Relaxed structures: ScPd5In2

One point defect at a time was put into ScPd5In2: Sc vacancy; In-on-Sc antisite; Sc-on-In antisite. The perfect cell has 32 atoms. Its lattice was held, and the atoms relaxed.

ScPd5In2 (I4/mmm), relaxed in r2SCAN+SOC:
{"group": "I4/mmm", "cell": {"a": 4.183, "c": 15.145}, "sites": [["In", "4e", 0, 0, 0.2549], ["Pd", "2b", 0, 0, 0.5], ["Pd", "8g", 0, 0.5, 0.1257], ["Sc", "2a", 0, 0, 0]]}

A neutral Sc vacancy in ScPd5In2 (I4/mmm), 32-atom cell, relaxed in r2SCAN:
{"group": "C2/m", "cell": {"a": 11.837, "b": 11.837, "c": 8.128, "beta": 111.35}, "sites": [["In", "4i", 0.1255, 0, 0.5082], ["In", "4i", 0.1301, 0.5, 0.5144], ["In", "8j", 0.1243, 0.2486, 0.4974], ["Pd", "4g", 0, 0.2547, 0], ["Pd", "4i", 0.2449, 0.5, 0.9993], ["Pd", "8j", 0.06, 0.3747, 0.7444], ["Pd", "8j", 0.0616, 0.1237, 0.7537], ["Pd", "8j", 0.1843, 0.124, 0.2466], ["Pd", "8j", 0.1881, 0.3751, 0.2554], ["Sc", "2b", 0, 0.5, 0], ["Sc", "4e", 0.25, 0.25, 0]]}

A neutral Sc vacancy in ScPd5In2 (I4/mmm), 32-atom cell, relaxed in PBEsol:
{"group": "C2/m", "cell": {"a": 11.725, "b": 11.725, "c": 8.097, "beta": 111.22}, "sites": [["In", "4i", 0.1252, 0, 0.5076], ["In", "4i", 0.13, 0.5, 0.5136], ["In", "8j", 0.1244, 0.2485, 0.4978], ["Pd", "4g", 0, 0.2546, 0], ["Pd", "4i", 0.245, 0.5, 0.9994], ["Pd", "8j", 0.0602, 0.3747, 0.7452], ["Pd", "8j", 0.0616, 0.1232, 0.7557], ["Pd", "8j", 0.1835, 0.1235, 0.2448], ["Pd", "8j", 0.1879, 0.375, 0.2544], ["Sc", "2b", 0, 0.5, 0], ["Sc", "4e", 0.25, 0.25, 0]]}

A neutral In-on-Sc antisite in ScPd5In2 (I4/mmm), 32-atom cell, relaxed in r2SCAN:
{"group": "C2/m", "cell": {"a": 11.837, "b": 11.837, "c": 8.128, "beta": 111.35}, "sites": [["In", "2a", 0, 0, 0], ["In", "4i", 0.128, 0, 0.5145], ["In", "4i", 0.1284, 0.5, 0.5113], ["In", "8j", 0.1236, 0.2494, 0.4944], ["Pd", "4g", 0, 0.2544, 0], ["Pd", "4i", 0.2453, 0.5, 0.9996], ["Pd", "8j", 0.0611, 0.3748, 0.746], ["Pd", "8j", 0.0618, 0.1253, 0.7509], ["Pd", "8j", 0.187, 0.1251, 0.2507], ["Pd", "8j", 0.1875, 0.3745, 0.2528], ["Sc", "2b", 0, 0.5, 0], ["Sc", "4e", 0.25, 0.25, 0]]}

A neutral In-on-Sc antisite in ScPd5In2 (I4/mmm), 32-atom cell, relaxed in PBEsol:
{"group": "C2/m", "cell": {"a": 11.725, "b": 11.725, "c": 8.097, "beta": 111.22}, "sites": [["In", "2a", 0, 0, 0], ["In", "4i", 0.1277, 0, 0.5128], ["In", "4i", 0.1281, 0.5, 0.5102], ["In", "8j", 0.1236, 0.2495, 0.4944], ["Pd", "4g", 0, 0.2542, 0], ["Pd", "4i", 0.2456, 0.5, 0.9996], ["Pd", "8j", 0.0615, 0.3748, 0.7472], ["Pd", "8j", 0.0622, 0.1253, 0.7512], ["Pd", "8j", 0.187, 0.1251, 0.2501], ["Pd", "8j", 0.1874, 0.3746, 0.2518], ["Sc", "2b", 0, 0.5, 0], ["Sc", "4e", 0.25, 0.25, 0]]}

A neutral Sc-on-In antisite in ScPd5In2 (I4/mmm), 32-atom cell, relaxed in r2SCAN:
32
Lattice="-2.0925 -2.0925 7.5703 8.3701 0 0 0 8.3701 0" pbc="T T T"
Pd 2.099 2.099 0.011
Pd 6.271 2.099 0.018
Pd 2.099 6.271 0.018
Pd 2.098 0.002 1.895
Pd 6.271 -0.007 1.902
Pd 0.002 2.098 1.895
Pd 4.183 2.116 1.917
Pd 2.116 4.183 1.917
Pd 6.255 4.191 1.922
Pd -0.007 6.271 1.902
Pd 4.191 6.255 1.922
In 2.088 2.088 3.727
In 6.282 2.088 3.718
In 2.088 6.282 3.718
In 6.282 6.282 3.733
Sc 4.186 4.186 3.8
In 0 0 3.867
In 4.185 -0.001 3.857
In -0.001 4.185 3.857
Pd 4.189 2.095 5.638
Pd 2.095 4.189 5.638
Pd 6.275 4.185 5.644
Pd 4.185 6.275 5.644
Pd 2.097 -0.005 5.682
Pd 6.274 -0.001 5.69
Pd -0.005 2.097 5.682
Pd -0.001 6.274 5.69
Sc 2.1 2.1 7.561
Sc 6.271 2.101 7.552
Pd 4.179 4.179 7.561
Sc 2.101 6.271 7.552
Sc 6.268 6.268 7.569

A neutral Sc-on-In antisite in ScPd5In2 (I4/mmm), 32-atom cell, relaxed in PBEsol:
32
Lattice="-2.0728 -2.0728 7.5482 8.2911 0 0 0 8.2911 0" pbc="T T T"
Pd 2.078 2.078 0.009
Pd 6.213 2.078 0.016
Pd 2.078 6.213 0.016
Sc 8.283 8.283 0
Pd 2.079 0.002 1.886
Pd 6.211 -0.006 1.892
Pd 0.002 2.079 1.886
Pd 4.144 2.096 1.903
Pd 2.096 4.144 1.903
Pd 6.196 4.151 1.907
Pd -0.006 6.211 1.892
Pd 4.151 6.196 1.907
In 2.072 2.072 3.722
In 6.22 2.071 3.714
In 2.071 6.22 3.714
In 6.22 6.22 3.727
In 0 0 3.849
In 4.146 -0.001 3.841
In -0.001 4.146 3.841
Sc 4.147 4.147 3.779
Pd 4.15 2.076 5.63
Pd 2.076 4.15 5.63
Pd 6.215 4.146 5.635
Pd 4.146 6.215 5.635
Pd 2.077 -0.004 5.67
Pd 6.215 -0.001 5.677
Pd -0.004 2.077 5.67
Pd -0.001 6.215 5.677
Sc 2.08 2.08 7.537
Sc 6.212 2.08 7.53
Pd 4.141 4.141 7.542
Sc 2.08 6.212 7.53

A neutral Sc-on-In antisite in ScPd5In2 (I4/mmm), 32-atom cell, relaxed in r2SCAN+SOC:
32
Lattice="-2.0917 -2.0917 7.5725 8.3668 0 0 0 8.3668 0" pbc="T T T"
Pd 2.098 2.098 0.01
Pd 6.269 2.098 0.018
Pd 2.098 6.269 0.018
Pd 2.096 0.002 1.896
Pd 6.269 -0.007 1.902
Pd 0.002 2.096 1.896
Pd 4.182 2.115 1.918
Pd 2.115 4.182 1.918
Pd 6.253 4.189 1.922
Pd -0.007 6.269 1.902
Pd 4.189 6.253 1.922
In 2.088 2.088 3.728
In 6.28 2.087 3.719
In 2.087 6.28 3.719
In 6.28 6.28 3.734
Sc 4.185 4.185 3.801
In 0 0 3.869
In 4.184 -0.001 3.858
In -0.001 4.184 3.858
Pd 4.187 2.094 5.639
Pd 2.094 4.187 5.639
Pd 6.273 4.183 5.645
Pd 4.183 6.273 5.645
Pd 2.096 -0.004 5.684
Pd 6.272 -0.001 5.692
Pd -0.004 2.096 5.684
Pd -0.001 6.272 5.692
Sc 2.1 2.1 7.563
Sc 6.268 2.1 7.554
Pd 4.177 4.177 7.563
Sc 2.1 6.268 7.554
Sc 6.265 6.265 7.571
